Crystal record: WSn2SSe5 (P3m1)

This crystal was built from TiSn2SSe5 (P3m1; itself made from SnSe2 by substitution) by replacing Ti by W.

r2SCAN+rVV10: meta-GGA DFT (our DFT code), gave the structure
rVV10: plane-wave DFT (our DFT code), relaxed for itself

Computing times, on virtual CPUs of a shared AMD EPYC server
Method | k-points | One run
r2SCAN+rVV10 (our DFT code) | 9×9×2 | 59 s on 1 CPU
rVV10 (our DFT code) | 9×9×2 | 48 s on 1 CPU
r2SCAN (GPAW) | 9×9×2 | not given
mBEEF (VASP) | 9×9×2 | not given
HSE06 (our DFT code) | 5×5×1 | 63 s on 1 CPU
HSEsol (our DFT code) | 5×5×1 | 65 s on 1 CPU
One run is the wall time to compute the 9-atom cell from scratch, at fixed geometry with those k-points, plus any analysis of its bands, orbitals and charges, which differs between methods.

A machine-learned potential finds that this structure, once disturbed, distorts and gains at least 61 meV per atom. The formation energy's elemental references include the S8 molecule. The density of states is a broadened average over interpolated bands, and can be 20% or more from the value at the Fermi level itself.

data_WSn2SSe5
_symmetry_space_group_name_H-M 'P3m1'
_symmetry_Int_Tables_number 156
_cell_length_a 3.663
_cell_length_b 3.663
_cell_length_c 18.463
_cell_angle_alpha 90
_cell_angle_beta 90
_cell_angle_gamma 120
loop_
_atom_site_label
_atom_site_fract_x
_atom_site_fract_y
_atom_site_fract_z
S1 0 0 0.5759
W1 0.3333 0.6667 0.3372
Se1 0 0 0.256
Se2 0.6667 0.3333 0.0927
Se3 0.6667 0.3333 0.4182
Se4 0 0 0.9161
Se5 0.6667 0.3333 0.7437
Sn1 0.3333 0.6667 0.0044
Sn2 0.3333 0.6667 0.6558

Property | r2SCAN+rVV10 | rVV10
Formation energy (eV/atom) | −0.356 | −0.233
Volume per atom (Å³) | 23.84 | 24.62
Bulk modulus (GPa) | n/a | 38
Density of states at E_F (states/eV per atom) | 0.19 | 0.24
Shear modulus (GPa) | n/a | 20
Highest phonon at Γ (cm⁻¹) | 337 | 306

It has no band gap in r2SCAN+rVV10, and the states at the Fermi level are mainly W d and Se p.

At 0 K, r2SCAN+rVV10 finds no imaginary vibration at the zone centre.